Crystal record: Al3In2GaN6 (P1)

Al3In2GaN6 was modelled from GaN (P63mc) by replacing 50% of the Ga by Al in an ordered pattern, then replacing 66.7% of the Ga by In in an ordered pattern.

How was it computed?
We optimised the atoms and lattice with plane-wave PBE. We then ran r2SCAN on the result. For comparison we relaxed it with the machine-learned potential MACE-MPA-0.

Computing times, on virtual CPUs of a shared Intel Xeon (Granite Rapids) server
Method | k-points | One run
PBE | 5×5×5 | 2.1 min on 1 CPU
r2SCAN | 5×5×5 | 96 s on 1 CPU
MACE-MPA-0 | n/a | under 1 s on 1 CPU
One run is the wall time to compute the 12-atom cell from scratch, at fixed geometry with those k-points, plus any analysis of its bands, orbitals and charges, which differs between methods.

What does the calculation predict?
Property | PBE | MACE-MPA-0 | r2SCAN
Band gap (eV) | 1.87 | n/a | 2.28
Formation energy (eV/atom) | −0.707 | −0.804 | n/a
Volume per atom (Å³) | 12.38 | 12.32 | n/a
Mean static permittivity | 10.9 | n/a | n/a
Bulk modulus (GPa) | 165 | 166 | n/a

In PBE the gap is direct in this ordered cell; the valence edge is mainly N p; the conduction edge is mainly N s and In s.

What is known of its stability?
At 0 K, PBE finds no imaginary vibration at the zone centre. Its PBE energy of mixing from AlGaN2 and AlInN2 in the Cm structure is −6 meV/atom.

Where are the atoms?
The crystal is triclinic (P1). Its primitive cell in POSCAR format:
Al3In2GaN6
1.0
0.0001 0.0022 -5.2887
4.9353 2.8558 -0.0013
-0.0092 -5.6957 0.0023
N In Al Ga
6 2 3 1
Direct
0.0906 0.3684 0.0353
0.1397 0.6296 0.667
0.1271 0.0002 0.2975
0.591 0.9662 0.6406
0.6412 0.3415 0.3691
0.6413 0.6943 0.9911
0.5057 0.3449 0.0107
0.0062 0.989 0.6584
0.5011 0.6579 0.6675
0.0023 0.334 0.342
0.0023 0.6724 0.9968
0.5015 0.0016 0.3241